Relaxed structures: Ag

In pure Ag, one Ag atom in 27 was replaced by Zr or Re. All runs used one cell of 27 atoms, in which the atoms and the lattice relaxed.

Ag (Fm-3m), relaxed in r2SCAN+rVV10:
{"group": "Fm-3m", "cell": {"a": 4.075}, "sites": [["Ag", "4a", 0, 0, 0]]}

Zr substituting for Ag in Ag (Fm-3m), 1 in 27, relaxed in r2SCAN:
{"group": "Fm-3m", "cell": {"a": 12.359}, "sites": [["Ag", "24e", 0, 0, 0.3333], ["Ag", "32f", 0.1665, 0.1665, 0.3335], ["Ag", "48h", 0, 0.1674, 0.1674], ["Zr", "4a", 0, 0, 0]]}

Zr substituting for Ag in Ag (Fm-3m), 1 in 27, relaxed in PBEsol:
{"group": "Fm-3m", "cell": {"a": 12.208}, "sites": [["Ag", "24e", 0, 0, 0.3335], ["Ag", "32f", 0.1665, 0.1665, 0.3335], ["Ag", "48h", 0, 0.1673, 0.1673], ["Zr", "4a", 0, 0, 0]]}

Zr substituting for Ag in Ag (Fm-3m), 1 in 27, relaxed in r2SCAN+rVV10:
{"group": "Fm-3m", "cell": {"a": 12.275}, "sites": [["Ag", "24e", 0, 0, 0.3334], ["Ag", "32f", 0.1665, 0.1665, 0.3335], ["Ag", "48h", 0, 0.1675, 0.1675], ["Zr", "4a", 0, 0, 0]]}

Re substituting for Ag in Ag (Fm-3m), 1 in 27, spin-polarized, relaxed in r2SCAN:
{"group": "Fm-3m", "cell": {"a": 12.298}, "sites": [["Ag", "24e", 0, 0, 0.3339], ["Ag", "32f", 0.1664, 0.1664, 0.3336], ["Ag", "48h", 0, 0.1658, 0.1658], ["Re", "4a", 0, 0, 0]]}

Re substituting for Ag in Ag (Fm-3m), 1 in 27, spin-polarized, relaxed in PBEsol:
{"group": "Fm-3m", "cell": {"a": 12.144}, "sites": [["Ag", "24e", 0, 0, 0.3338], ["Ag", "32f", 0.1666, 0.1666, 0.3334], ["Ag", "48h", 0, 0.1656, 0.1656], ["Re", "4a", 0, 0, 0]]}

Re substituting for Ag in Ag (Fm-3m), 1 in 27, spin-polarized, relaxed in r2SCAN+rVV10:
{"group": "Fm-3m", "cell": {"a": 12.215}, "sites": [["Ag", "24e", 0, 0, 0.3338], ["Ag", "32f", 0.1665, 0.1665, 0.3335], ["Ag", "48h", 0, 0.1659, 0.1659], ["Re", "4a", 0, 0, 0]]}
